Monoclinic Cd2SnBr6 from first principles

The starting structure is a calculated one from the Alexandria database (agm005662453).

HSE06+D3: hybrid DFT (VASP), gave the structure
r2SCAN+D3(BJ): meta-GGA DFT (our DFT code), relaxed for itself
HISS+SOC: hybrid DFT (our DFT code), at the HSE06+D3 geometry

Computing times, on virtual CPUs of a shared AMD EPYC server
Method | k-points | One run
HSE06+D3 (VASP) | 4×2×4 | not given
r2SCAN+D3(BJ) (our DFT code) | 6×3×6 | 53 s on 1 CPU
GLLB-SC (GPAW) | 6×3×6 | not given
HISS+SOC (our DFT code) | 4×2×4 | 1.9 min on 6 CPUs
One run is the wall time to compute the 9-atom cell from scratch, at fixed geometry with those k-points, plus any analysis of its bands, orbitals and charges, which differs between methods. Semilocal runs correct the energies, forces and stresses of HSE06+D3 (VASP) and HISS+SOC (our DFT code) for a coarse k-mesh, and a single run's time leaves them out.

The formation energy's elemental references include the Br2 molecule. HSE06+D3 (VASP): In tests on layered crystals, this functional mostly had a layer's own lattice within 1%, but put the layers 2 to 3% too far apart. HISS is a doubly range-separated hybrid on PBE, with exact exchange only at middle range. The HSE06+D3 k-mesh is coarse, which can put its gap about 0.05 eV off.

The crystal is monoclinic (C2/m). Its primitive cell in JSON:
{"lattice_angstrom": [[0.0, 4.1118, 0.0], [-1.6611, 0.0, 7.9813], [8.7424, -2.0559, 0.193]], "species": ["Br", "Br", "Br", "Br", "Br", "Br", "Cd", "Cd", "Sn"], "fractional": [[0.1731, 0.1058, 0.3461], [0.8269, 0.8942, 0.6539], [0.1691, 0.5752, 0.3382], [0.8309, 0.4248, 0.6618], [0.4928, 0.7341, 0.9855], [0.5072, 0.2659, 0.0145], [0.3303, 0.6603, 0.6606], [0.6697, 0.3397, 0.3394], [0.0, 0.0, 0.0]]}

At 0 K, rVV10 in our DFT code finds no imaginary vibration at the zone centre.

Method | Band gap (eV) | Formation energy (eV/atom) | Volume per atom (Å³) | Harmonic-mean electron mass (m_e)
HSE06+D3 | 3.11 | n/a | 32.02 | n/a
r2SCAN+D3(BJ) | 2.56 | −1.142 | 30.85 | 0.567
HISS+SOC | 3.47 | n/a | n/a | 0.584

In HSE06+D3 the gap is indirect; the conduction edge is mainly Cd s and Br p.